Relaxed structures: Cu2WS4

Biaxial strain was applied to Cu2WS4 in the (001) plane. Positive strain is tensile. Indices refer to the conventional cell of the ordered crystal (P-42m). The atoms and the rest of the lattice relaxed, so that the only stress is the imposed one.

Cu2WS4 (P-42m), -3% biaxial strain in the (001) plane, relaxed in PBE+D3(BJ):
{"group": "P-42m", "cell": {"a": 5.218, "c": 5.157}, "sites": [["Cu", "2e", 0, 0.5, 0], ["S", "4n", 0.2437, 0.2437, 0.7404], ["W", "1a", 0, 0, 0]]}

Cu2WS4 (P-42m), -1.5% biaxial strain in the (001) plane, relaxed in PBE+D3(BJ):
{"group": "P-42m", "cell": {"a": 5.299, "c": 5.11}, "sites": [["Cu", "2e", 0, 0.5, 0], ["S", "4n", 0.2421, 0.2421, 0.742], ["W", "1a", 0, 0, 0]]}

Cu2WS4 (P-42m), +1.5% biaxial strain in the (001) plane, relaxed in PBE+D3(BJ):
{"group": "P-42m", "cell": {"a": 5.46, "c": 5.02}, "sites": [["Cu", "2e", 0, 0.5, 0], ["S", "4n", 0.2387, 0.2387, 0.7449], ["W", "1a", 0, 0, 0]]}

Cu2WS4 (P-42m), +3% biaxial strain in the (001) plane, relaxed in PBE+D3(BJ):
{"group": "P-42m", "cell": {"a": 5.541, "c": 4.977}, "sites": [["Cu", "2e", 0, 0.5, 0], ["S", "4n", 0.2369, 0.2369, 0.7462], ["W", "1a", 0, 0, 0]]}

Cu2WS4 (P-42m), +3% biaxial strain in the (001) plane, other dimensions held, relaxed in PBE+D3(BJ):
{"group": "P-42m", "cell": {"a": 5.541, "c": 5.065}, "sites": [["Cu", "2e", 0, 0.5, 0], ["S", "4n", 0.2365, 0.2365, 0.7496], ["W", "1a", 0, 0, 0]]}
